Relaxed structures: CaPb2Br6

In a sheet of CaPb2Br6, one Br atom in 18 (next to 3 Pb) was replaced by S, Se or Te. All runs used one cell of 27 atoms, in which the atoms and the in-plane lattice relaxed.

A sheet of CaPb2Br6, relaxed in r2SCAN+rVV10:
27
Lattice="-2.3538 12.7267 0 -9.9551 -8.4223 0 0 0 16.8785" pbc="T T F"
Br -5.823 -3.271 6.741
Br -6.608 0.972 6.741
Br -7.392 5.214 6.741
Br -2.332 -0.431 6.781
Br -3.117 3.811 6.781
Br -3.901 8.053 6.781
Br -9.181 -6.085 6.879
Br -9.965 -1.843 6.879
Br -10.75 2.399 6.879
Ca 0 0 8.439
Pb -4.078 1.439 8.412
Ca -0.785 4.242 8.439
Pb -4.863 5.682 8.412
Ca -1.569 8.484 8.439
Pb -5.648 9.924 8.412
Pb -6.661 -5.619 8.467
Pb -7.446 -1.377 8.467
Pb -8.23 2.865 8.467
Br -1.559 1.905 10
Br -2.344 6.148 10
Br -3.128 10.39 10
Br -8.408 -3.749 10.097
Br -4.917 -0.909 10.138
Br -9.192 0.494 10.097
Br -5.701 3.333 10.138
Br -9.977 4.736 10.097
Br -6.486 7.575 10.138

A sheet of CaPb2Br6, relaxed in HISS:
27
Lattice="-2.3979 12.965 0 -10.1049 -8.5731 0 0 0 16.8785" pbc="T T F"
Br -5.933 -3.332 6.817
Br -2.367 -0.438 6.821
Br -6.733 0.99 6.817
Br -3.166 3.884 6.821
Br -7.532 5.311 6.817
Br -3.966 8.206 6.821
Br -9.309 -6.191 6.923
Br -10.108 -1.87 6.923
Br -10.908 2.452 6.923
Ca 0 0 8.439
Pb -4.13 1.471 8.401
Ca -0.799 4.322 8.439
Pb -4.929 5.793 8.401
Ca -1.599 8.643 8.439
Pb -5.728 10.114 8.401
Pb -6.774 -5.722 8.477
Pb -7.574 -1.401 8.477
Pb -8.373 2.921 8.477
Br -1.595 1.94 9.955
Br -2.394 6.261 9.955
Br -3.194 10.583 9.955
Br -8.537 -3.814 10.057
Br -4.971 -0.919 10.061
Br -9.337 0.508 10.057
Br -5.77 3.402 10.061
Br -10.136 4.83 10.057
Br -6.569 7.724 10.061

S substituting for Br (next to 3 Pb) in a sheet of CaPb2Br6, 1 in 18, spin-polarized, relaxed in HSE06:
27
Lattice="-2.3968 12.9592 0 -9.995 -8.5499 0 0 0 16.8785" pbc="T T F"
Br -2.43 -0.477 6.782
Br -6.589 0.905 6.783
Br -10.903 2.451 6.804
Br -3.148 3.885 6.831
Br -7.428 5.438 6.783
Br -4.038 8.215 6.782
Br -9.157 -6.123 6.913
Br -9.943 -1.877 6.913
S -5.765 -3.3 7.078
Pb -3.436 -2.869 8.302
Ca -0.011 0.013 8.37
Pb -4.116 1.486 8.43
Pb -8.362 2.921 8.386
Pb -4.911 5.78 8.43
Ca -1.604 8.623 8.37
Pb -6.612 -5.6 8.527
Ca -10.762 -4.224 8.466
Pb -7.379 -1.455 8.527
Br -3.358 10.548 9.844
Br -9.326 0.645 10.033
Br -1.537 1.927 9.967
Br -10.077 4.701 10.033
Br -2.344 6.29 9.967
Br -4.782 -0.967 10.147
Br -5.813 3.392 10.082
Br -6.41 7.832 10.147
Br -8.457 -3.798 10.163

S substituting for Br (next to 3 Pb) in a sheet of CaPb2Br6, 1 in 18, spin-polarized, relaxed in PBEsol:
27
Lattice="-2.3411 12.6581 0 -9.8052 -8.359 0 0 0 16.8785" pbc="T T F"
Br -6.446 0.888 6.747
Br -7.263 5.304 6.747
Br -2.384 -0.463 6.779
Br -10.688 2.387 6.779
Br -3.086 3.793 6.825
Br -3.952 8.019 6.779
Br -8.996 -5.99 6.895
Br -9.763 -1.844 6.895
S -5.66 -3.229 7.046
Pb -3.387 -2.808 8.31
Ca -0.001 0.009 8.375
Pb -4.041 1.449 8.449
Pb -8.178 2.851 8.359
Pb -4.816 5.64 8.449
Ca -1.558 8.43 8.375
Pb -6.494 -5.475 8.502
Ca -10.557 -4.134 8.472
Pb -7.243 -1.43 8.502
Br -3.23 10.312 9.87
Br -9.136 0.615 10.041
Br -1.5 1.88 9.989
Br -9.872 4.597 10.041
Br -2.289 6.147 9.989
Br -5.724 3.305 10.12
Br -8.298 -3.717 10.175
Br -4.704 -0.959 10.176
Br -6.296 7.652 10.176

S substituting for Br (next to 3 Pb) in a sheet of CaPb2Br6, 1 in 18, spin-polarized, relaxed in r2SCAN:
27
Lattice="-2.3754 12.8432 0 -9.9363 -8.479 0 0 0 16.8785" pbc="T T F"
Br -2.412 -0.472 6.768
Br -6.544 0.902 6.751
Br -10.831 2.424 6.784
Br -3.124 3.85 6.813
Br -7.372 5.379 6.751
Br -4.005 8.14 6.768
Br -9.108 -6.075 6.895
Br -9.887 -1.866 6.895
S -5.733 -3.274 7.053
Pb -3.425 -2.847 8.303
Ca -0.007 0.011 8.373
Pb -4.095 1.472 8.435
Pb -8.301 2.892 8.382
Pb -4.882 5.722 8.435
Ca -1.586 8.55 8.373
Pb -6.575 -5.555 8.515
Ca -10.697 -4.192 8.468
Pb -7.335 -1.445 8.515
Br -3.302 10.458 9.867
Br -1.526 1.909 9.984
Br -2.326 6.233 9.984
Br -9.27 0.63 10.053
Br -5.784 3.358 10.116
Br -10.015 4.658 10.053
Br -8.409 -3.769 10.178
Br -4.755 -0.965 10.173
Br -6.369 7.763 10.173

S substituting for Br (next to 3 Pb) in a sheet of CaPb2Br6, 1 in 18, spin-polarized, relaxed in r2SCAN+rVV10:
27
Lattice="-2.3477 12.6937 0 -9.8382 -8.3836 0 0 0 16.8785" pbc="T T F"
Br -6.491 0.901 6.727
Br -7.304 5.3 6.727
Br -2.384 -0.467 6.75
Br -10.709 2.395 6.781
Br -3.084 3.806 6.79
Br -3.958 8.046 6.75
Br -9.017 -6.009 6.884
Br -9.787 -1.845 6.884
S -5.679 -3.238 7.031
Pb -3.395 -2.816 8.296
Ca -0.005 0.011 8.379
Pb -4.059 1.455 8.425
Pb -8.206 2.858 8.397
Pb -4.835 5.652 8.425
Ca -1.566 8.451 8.379
Pb -6.509 -5.5 8.516
Ca -10.591 -4.147 8.469
Pb -7.263 -1.423 8.516
Br -3.265 10.336 9.879
Br -1.52 1.887 9.997
Br -2.31 6.157 9.997
Br -9.177 0.61 10.08
Br -5.714 3.319 10.142
Br -9.917 4.611 10.08
Br -8.324 -3.727 10.191
Br -4.704 -0.953 10.184
Br -6.298 7.67 10.184

S substituting for Br (next to 3 Pb) in a sheet of CaPb2Br6, 1 in 18, spin-polarized, relaxed in HISS:
27
Lattice="-2.3939 12.9436 0 -9.9695 -8.5371 0 0 0 16.8785" pbc="T T F"
Br -2.419 -0.462 6.763
Br -6.593 0.853 6.815
Br -10.88 2.45 6.788
Br -3.124 3.884 6.831
Br -7.448 5.474 6.815
Br -4.021 8.196 6.763
Br -9.09 -6.094 6.948
Br -9.87 -1.875 6.948
S -5.818 -3.307 7.117
Pb -3.411 -2.862 8.278
Ca -0.011 0.014 8.343
Ca -1.602 8.612 8.343
Pb -4.103 1.477 8.408
Pb -8.344 2.919 8.361
Pb -4.899 5.782 8.408
Ca -10.734 -4.216 8.476
Pb -6.601 -5.608 8.611
Pb -7.373 -1.439 8.611
Br -3.373 10.531 9.796
Br -1.539 1.913 9.943
Br -2.349 6.292 9.943
Br -9.326 0.683 10.023
Br -5.806 3.388 10.036
Br -10.061 4.656 10.023
Br -4.726 -0.945 10.132
Br -6.347 7.821 10.132
Br -8.464 -3.796 10.205

Se substituting for Br (next to 3 Pb) in a sheet of CaPb2Br6, 1 in 18, spin-polarized, relaxed in HSE06:
27
Lattice="-2.4017 12.9854 0 -10.0253 -8.569 0 0 0 16.8785" pbc="T T F"
Br -2.396 -0.443 6.755
Br -6.654 0.91 6.823
Br -10.906 2.459 6.831
Br -3.137 3.896 6.823
Br -7.49 5.428 6.823
Br -3.998 8.214 6.755
Br -9.165 -6.131 6.937
Se -5.865 -3.323 6.894
Br -9.951 -1.881 6.937
Pb -3.396 -2.866 8.259
Ca -0.007 0.016 8.373
Pb -4.122 1.486 8.408
Pb -8.39 2.925 8.445
Pb -4.919 5.795 8.408
Ca -1.602 8.639 8.373
Ca -10.797 -4.235 8.478
Pb -6.654 -5.639 8.576
Pb -7.43 -1.442 8.576
Br -3.373 10.568 9.826
Br -1.556 1.927 9.959
Br -2.364 6.301 9.959
Br -4.765 -0.974 10.111
Br -9.388 0.643 10.076
Br -5.785 3.407 10.077
Br -10.138 4.699 10.076
Br -6.399 7.862 10.111
Br -8.503 -3.811 10.188

Se substituting for Br (next to 3 Pb) in a sheet of CaPb2Br6, 1 in 18, spin-polarized, relaxed in PBEsol:
27
Lattice="-2.3454 12.6808 0 -9.8213 -8.3738 0 0 0 16.8785" pbc="T T F"
Br -2.358 -0.447 6.752
Br -6.51 0.895 6.784
Br -10.674 2.397 6.807
Br -3.07 3.804 6.808
Br -7.322 5.289 6.784
Br -3.925 8.028 6.752
Br -8.985 -5.996 6.917
Se -5.731 -3.246 6.874
Br -9.753 -1.841 6.917
Pb -3.364 -2.808 8.268
Ca -9.822 -8.363 8.375
Ca -11.382 0.07 8.375
Pb -4.043 1.451 8.419
Pb -8.197 2.856 8.431
Pb -4.82 5.653 8.419
Ca -10.573 -4.141 8.477
Pb -6.518 -5.508 8.558
Pb -7.275 -1.414 8.558
Br -3.256 10.327 9.848
Br -1.517 1.881 9.974
Br -2.308 6.155 9.974
Br -4.668 -0.96 10.148
Br -9.191 0.61 10.088
Br -5.679 3.321 10.118
Br -9.928 4.597 10.088
Br -6.266 7.681 10.148
Br -8.33 -3.726 10.199

Se substituting for Br (next to 3 Pb) in a sheet of CaPb2Br6, 1 in 18, spin-polarized, relaxed in r2SCAN:
27
Lattice="-2.3804 12.8701 0 -9.9607 -8.4974 0 0 0 16.8785" pbc="T T F"
Br -2.387 -0.442 6.748
Br -3.974 8.139 6.748
Br -6.599 0.917 6.788
Br -10.831 2.434 6.812
Br -3.116 3.86 6.811
Br -7.421 5.363 6.788
Br -9.115 -6.085 6.914
Se -5.809 -3.293 6.866
Br -9.895 -1.867 6.914
Pb -3.393 -2.846 8.265
Ca -0.006 0.014 8.376
Pb -4.1 1.474 8.422
Pb -8.324 2.897 8.443
Pb -4.888 5.737 8.422
Ca -1.587 8.565 8.376
Ca -10.724 -4.202 8.476
Pb -6.607 -5.592 8.553
Pb -7.377 -1.431 8.553
Br -3.326 10.477 9.848
Br -1.539 1.912 9.979
Br -2.34 6.244 9.979
Br -4.739 -0.973 10.143
Br -9.324 0.624 10.092
Br -5.759 3.372 10.12
Br -10.071 4.663 10.092
Br -6.361 7.794 10.143
Br -8.442 -3.78 10.191

Se substituting for Br (next to 3 Pb) in a sheet of CaPb2Br6, 1 in 18, spin-polarized, relaxed in r2SCAN+rVV10:
27
Lattice="-2.3524 12.719 0 -9.863 -8.4012 0 0 0 16.8785" pbc="T T F"
Br -2.358 -0.445 6.727
Br -3.929 8.051 6.727
Br -6.554 0.905 6.766
Br -10.706 2.405 6.803
Br -3.07 3.817 6.778
Br -7.365 5.29 6.766
Br -9.014 -6.014 6.907
Se -5.762 -3.258 6.861
Br -9.785 -1.847 6.907
Pb -3.37 -2.816 8.259
Ca -0.003 0.013 8.376
Pb -4.063 1.456 8.401
Pb -4.842 5.666 8.401
Ca -1.567 8.466 8.376
Ca -10.617 -4.156 8.477
Pb -8.231 2.862 8.457
Pb -6.539 -5.535 8.572
Pb -7.302 -1.41 8.572
Br -3.285 10.354 9.854
Br -1.537 1.887 9.985
Br -2.328 6.168 9.985
Br -9.238 0.608 10.12
Br -5.685 3.333 10.136
Br -9.978 4.607 10.12
Br -8.363 -3.739 10.216
Br -4.679 -0.953 10.157
Br -6.278 7.695 10.157

Se substituting for Br (next to 3 Pb) in a sheet of CaPb2Br6, 1 in 18, spin-polarized, relaxed in HISS:
27
Lattice="-2.399 12.9709 0 -10.018 -8.5601 0 0 0 16.8785" pbc="T T F"
Br -2.371 -0.429 6.726
Br -3.967 8.2 6.726
Br -10.884 2.458 6.827
Br -3.108 3.897 6.812
Se -5.963 -3.339 6.945
Br -6.685 0.857 6.864
Br -7.536 5.456 6.864
Br -9.114 -6.106 6.981
Br -9.895 -1.882 6.981
Pb -3.358 -2.857 8.219
Ca -0.003 0.017 8.355
Pb -4.114 1.477 8.369
Pb -8.387 2.92 8.443
Pb -4.912 5.796 8.369
Ca -1.596 8.63 8.355
Ca -10.792 -4.232 8.491
Pb -6.662 -5.644 8.665
Pb -7.44 -1.436 8.665
Br -3.383 10.553 9.778
Br -1.573 1.91 9.929
Br -2.385 6.301 9.929
Br -5.76 3.406 10.023
Br -4.707 -0.954 10.075
Br -9.409 0.674 10.079
Br -10.145 4.653 10.079
Br -6.336 7.854 10.075
Br -8.537 -3.815 10.236

Te substituting for Br (next to 3 Pb) in a sheet of CaPb2Br6, 1 in 18, spin-polarized, relaxed in HSE06:
27
Lattice="-2.4101 13.031 0 -10.0786 -8.6024 0 0 0 16.8785" pbc="T T F"
Te -6.022 -3.36 6.586
Br -2.357 -0.401 6.741
Br -3.951 8.219 6.741
Br -3.136 3.912 6.819
Br -6.739 0.95 6.874
Br -10.915 2.473 6.889
Br -7.56 5.39 6.874
Br -9.214 -6.161 6.96
Br -10.004 -1.885 6.96
Pb -5.755 10.166 8.231
Ca -10.08 -8.585 8.397
Ca -11.681 0.068 8.397
Pb -4.131 1.494 8.389
Pb -4.93 5.815 8.389
Ca -10.857 -4.254 8.489
Pb -8.435 2.932 8.546
Pb -6.71 -5.692 8.597
Pb -7.499 -1.428 8.597
Br -3.371 10.607 9.831
Br -1.583 1.936 9.956
Br -2.392 6.313 9.956
Br -4.778 -0.995 10.056
Br -9.465 0.62 10.132
Br -5.745 3.43 10.082
Br -10.224 4.723 10.132
Br -6.425 7.908 10.056
Br -8.553 -3.828 10.183

Te substituting for Br (next to 3 Pb) in a sheet of CaPb2Br6, 1 in 18, spin-polarized, relaxed in PBEsol:
27
Lattice="-2.353 12.7224 0 -9.8599 -8.4024 0 0 0 16.8785" pbc="T T F"
Te -5.862 -3.277 6.615
Br -2.32 -0.413 6.72
Br -3.883 8.037 6.72
Br -6.6 0.919 6.839
Br -3.053 3.821 6.793
Br -7.403 5.263 6.839
Br -9.005 -6.013 6.949
Br -9.775 -1.847 6.949
Br -10.668 2.413 6.851
Pb -3.323 -2.807 8.221
Ca -9.858 -8.392 8.383
Ca -11.423 0.07 8.383
Pb -4.048 1.455 8.38
Pb -4.829 5.674 8.38
Ca -10.617 -4.157 8.491
Pb -8.233 2.863 8.531
Pb -6.557 -5.559 8.62
Pb -7.328 -1.395 8.62
Br -3.262 10.361 9.834
Br -1.545 1.882 9.962
Br -2.339 6.171 9.962
Br -4.657 -0.965 10.097
Br -9.269 0.595 10.145
Br -5.628 3.345 10.11
Br -10.011 4.611 10.145
Br -6.263 7.718 10.097
Br -8.377 -3.742 10.219

Te substituting for Br (next to 3 Pb) in a sheet of CaPb2Br6, 1 in 18, spin-polarized, relaxed in r2SCAN:
27
Lattice="-2.3885 12.9139 0 -10.0105 -8.5293 0 0 0 16.8785" pbc="T T F"
Te -5.964 -3.329 6.561
Br -2.339 -0.405 6.724
Br -3.922 8.151 6.724
Br -6.702 0.959 6.843
Br -3.102 3.878 6.791
Br -7.508 5.317 6.843
Br -9.155 -6.112 6.942
Br -9.94 -1.872 6.942
Br -10.83 2.449 6.877
Pb -3.34 -2.844 8.235
Ca -10.011 -8.513 8.399
Ca -11.597 0.064 8.399
Pb -4.107 1.482 8.381
Pb -4.897 5.757 8.381
Ca -10.781 -4.22 8.489
Pb -6.657 -5.647 8.591
Pb -7.44 -1.412 8.591
Pb -8.366 2.904 8.562
Br -3.332 10.513 9.85
Br -1.575 1.919 9.97
Br -2.377 6.254 9.97
Br -4.747 -0.979 10.084
Br -5.698 3.398 10.115
Br -6.376 7.826 10.084
Br -8.493 -3.797 10.196
Br -9.404 0.594 10.158
Br -10.161 4.691 10.158

Te substituting for Br (next to 3 Pb) in a sheet of CaPb2Br6, 1 in 18, spin-polarized, relaxed in r2SCAN+rVV10:
27
Lattice="-2.3597 12.7587 0 -9.9065 -8.4298 0 0 0 16.8785" pbc="T T F"
Te -5.892 -3.289 6.549
Br -2.317 -0.405 6.709
Br -3.882 8.055 6.709
Br -6.638 0.959 6.817
Br -3.065 3.831 6.771
Br -7.429 5.236 6.817
Br -9.058 -6.043 6.925
Br -9.834 -1.849 6.925
Br -10.703 2.419 6.87
Pb -3.323 -2.814 8.23
Ca -9.907 -8.415 8.4
Ca -11.475 0.062 8.4
Pb -4.069 1.463 8.376
Pb -4.85 5.684 8.376
Ca -10.666 -4.172 8.485
Pb -6.582 -5.587 8.59
Pb -7.358 -1.39 8.59
Pb -8.265 2.87 8.576
Br -3.295 10.386 9.86
Br -1.562 1.896 9.981
Br -2.354 6.177 9.981
Br -4.697 -0.967 10.105
Br -5.631 3.357 10.143
Br -6.305 7.729 10.105
Br -8.398 -3.752 10.206
Br -9.304 0.573 10.179
Br -10.056 4.643 10.179

Te substituting for Br (next to 3 Pb) in a sheet of CaPb2Br6, 1 in 18, spin-polarized, relaxed in HISS:
27
Lattice="-2.4058 13.0077 0 -10.0711 -8.589 0 0 0 16.8785" pbc="T T F"
Te -6.1 -3.37 6.631
Br -2.33 -0.394 6.718
Br -3.92 8.207 6.718
Br -3.106 3.91 6.809
Br -6.77 0.914 6.91
Br -10.887 2.471 6.898
Br -7.599 5.397 6.91
Br -9.179 -6.139 7
Br -9.966 -1.886 7
Pb -5.716 10.153 8.192
Pb -4.123 1.488 8.349
Pb -4.922 5.808 8.349
Ca -10.068 -8.569 8.39
Ca -11.665 0.066 8.39
Ca -10.853 -4.249 8.506
Pb -8.433 2.924 8.559
Pb -6.711 -5.684 8.657
Pb -7.498 -1.428 8.657
Br -3.381 10.585 9.794
Br -1.606 1.918 9.932
Br -2.418 6.306 9.932
Br -4.729 -0.983 10.012
Br -5.707 3.429 10.033
Br -6.371 7.898 10.012
Br -9.479 0.636 10.14
Br -10.229 4.688 10.14
Br -8.575 -3.828 10.218
